Relaxed structures: Pd2Ge

The crystal structure of Pd2Ge was changed from P-62m to I4/mmm or P4/nmm. The composition was held, and the atoms and the lattice relaxed within each structure's symmetry.

Pd2Ge (P-62m), relaxed in r2SCAN-L (VASP):
{"group": "P-62m", "cell": {"a": 6.732, "c": 3.529}, "sites": [["Ge", "1a", 0, 0, 0], ["Ge", "2d", "1/3", "2/3", 0.5], ["Pd", "3f", 0, 0.6067, 0], ["Pd", "3g", 0, 0.267, 0.5]]}

Pd2Ge (P-62m), relaxed in MS2 (VASP):
{"group": "P-62m", "cell": {"a": 6.665, "c": 3.452}, "sites": [["Ge", "1a", 0, 0, 0], ["Ge", "2d", "1/3", "2/3", 0.5], ["Pd", "3f", 0, 0.6065, 0], ["Pd", "3g", 0, 0.2674, 0.5]]}

Pd2Ge (I4/mmm), relaxed in r2SCAN (VASP):
{"group": "I4/mmm", "cell": {"a": 4.002, "c": 6.172}, "sites": [["Ge", "2a", 0, 0, 0], ["Pd", "4d", 0, 0.5, 0.25]]}

Pd2Ge (I4/mmm), relaxed in PBEsol (VASP):
{"group": "I4/mmm", "cell": {"a": 3.971, "c": 6.144}, "sites": [["Ge", "2a", 0, 0, 0], ["Pd", "4d", 0, 0.5, 0.25]]}

Pd2Ge (I4/mmm), relaxed in r2SCAN-L (VASP):
{"group": "I4/mmm", "cell": {"a": 4.021, "c": 6.244}, "sites": [["Ge", "2a", 0, 0, 0], ["Pd", "4d", 0, 0.5, 0.25]]}

Pd2Ge (I4/mmm), relaxed in MS2 (VASP):
{"group": "I4/mmm", "cell": {"a": 3.979, "c": 6.132}, "sites": [["Ge", "2a", 0, 0, 0], ["Pd", "4d", 0, 0.5, 0.25]]}

Pd2Ge (P4/nmm), relaxed in r2SCAN (VASP):
{"group": "P4/nmm", "origin": 2, "cell": {"a": 3.808, "c": 6.42}, "sites": [["Ge", "2c", 0.25, 0.25, 0.2588], ["Pd", "2a", 0.25, 0.75, 0], ["Pd", "2c", 0.25, 0.25, 0.6341]]}

Pd2Ge (P4/nmm), relaxed in PBEsol (VASP):
{"group": "P4/nmm", "origin": 2, "cell": {"a": 3.77, "c": 6.398}, "sites": [["Ge", "2c", 0.25, 0.25, 0.2607], ["Pd", "2a", 0.25, 0.75, 0], ["Pd", "2c", 0.25, 0.25, 0.6361]]}

Pd2Ge (P4/nmm), relaxed in r2SCAN-L (VASP):
{"group": "P4/nmm", "origin": 2, "cell": {"a": 3.831, "c": 6.468}, "sites": [["Ge", "2c", 0.25, 0.25, 0.2596], ["Pd", "2a", 0.25, 0.75, 0], ["Pd", "2c", 0.25, 0.25, 0.636]]}

Pd2Ge (P4/nmm), relaxed in MS2 (VASP):
{"group": "P4/nmm", "origin": 2, "cell": {"a": 3.77, "c": 6.407}, "sites": [["Ge", "2c", 0.25, 0.25, 0.2605], ["Pd", "2a", 0.25, 0.75, 0], ["Pd", "2c", 0.25, 0.25, 0.6351]]}
